Computed properties of Ta3VNb2Ru2 (Fmmm)

This crystal was derived from Ta2NbRu (P4/mmm) by replacing 25% of the Ta by V in an ordered pattern.

How was it computed?
We optimised the atoms and lattice with plane-wave r2SCAN, keeping the symmetry. For comparison we relaxed it with the hybrid HSE06, PBEsol and the machine-learned potential PET-OMAD-S.

Computing times, on virtual CPUs of a shared AMD EPYC server
Method | k-points | One run
r2SCAN | 9×9×9 | 85 s on 1 CPU
PBEsol | 9×9×9 | 65 s on 1 CPU
HSE06 | 7×7×7 | 40 s on 8 CPUs
PET-OMAD-S | n/a | under 1 s on 1 CPU
One run is the wall time to compute the 8-atom cell from scratch, at fixed geometry with those k-points, plus any analysis of its bands, orbitals and charges, which differs between methods.

HSE06 tends to make a metal's bands too wide and its moments too large, so a GGA is often nearer to measurement. The density of states is a broadened average over interpolated bands, and can be 20% or more from the value at the Fermi level itself.

Where are the atoms?
Orthorhombic, Fmmm (No. 69), with a = 6.348 Å, b = 8.946 Å, c = 9.090 Å
Nb 8e (1/4, 1/4, 0)
Ru 8d (1/4, 0, 1/4)
V 4a (0, 0, 0)
Ta 4b (0, 0, 1/2), 8c (0, 1/4, 1/4)

What does the calculation predict?
Property | Method and value
Formation energy (eV/atom) | r2SCAN gives −0.269, HSE06 gives −0.345, PBEsol gives −0.232, PET-OMAD-S gives −0.206
Volume per atom (Å³) | r2SCAN gives 16.13, HSE06 gives 16.00, PBEsol gives 15.83, PET-OMAD-S gives 15.86
Bulk modulus (GPa) | PBEsol gives 235, PET-OMAD-S gives 208
Density of states within 0.4 eV of E_F (states/eV per atom) | r2SCAN gives 0.57, HSE06 gives 0.45, PBEsol gives 0.61
Shear modulus (GPa) | PBEsol gives 99, PET-OMAD-S gives 80
Debye temperature from elasticity (K) | PBEsol gives 369, PET-OMAD-S gives 332

It has no band gap in r2SCAN. It has none in HSE06 either.

What is known of its stability?
At 0 K, r2SCAN finds no imaginary vibration at the zone centre. Its r2SCAN energy of mixing from Ta2NbRu and V2NbRu in the P4/mmm structure is +29 meV/atom.